Relaxed structures: Zr3N2

The amount of Sn in Zr3N2 was varied, by putting it in place of one Zr atom in cells of 20 and 10 atoms. In each cell the atoms and the lattice relaxed.

Sn substituting for Zr in Zr3N2 (R-3c), 8.33% Sn, relaxed in PBE (VASP):
{"group": "C2", "cell": {"a": 9.805, "b": 5.744, "c": 10.929, "beta": 105.68}, "sites": [["N", "4c", 0.0422, 0.8775, 0.6334], ["N", "4c", 0.0538, 0.4043, 0.1434], ["N", "4c", 0.1985, 0.3796, 0.6139], ["N", "4c", 0.2319, 0.8483, 0.1258], ["Sn", "2a", 0, 0.9948, 0], ["Zr", "2b", 0, 0.5565, 0.5], ["Zr", "4c", 0.0714, 0.2178, 0.7485], ["Zr", "4c", 0.0986, 0.7256, 0.2525], ["Zr", "4c", 0.1581, 0.5271, 0.9982], ["Zr", "4c", 0.1624, 0.042, 0.5006], ["Zr", "4c", 0.2438, 0.702, 0.7472]]}

Sn substituting for Zr in Zr3N2 (R-3c), 16.7% Sn, relaxed in PBE (VASP):
10
Lattice="5.922 0 0 -2.961 -4.87 0.123 0 3.3786 -5.3626" pbc="T T T"
N 3.188 1.63 -5.069
Zr 1.895 0.099 -3.96
Zr 5.117 1.803 -4.015
Zr -0.805 -1.605 -3.906
N 3.188 -1.432 -2.852
N -0.19 0.278 -2.616
Zr -2.014 -3.139 -1.253
Sn 0.708 -1.59 -1.279
Zr 3.908 -0.041 -1.306
N -0.19 -3.458 0.057
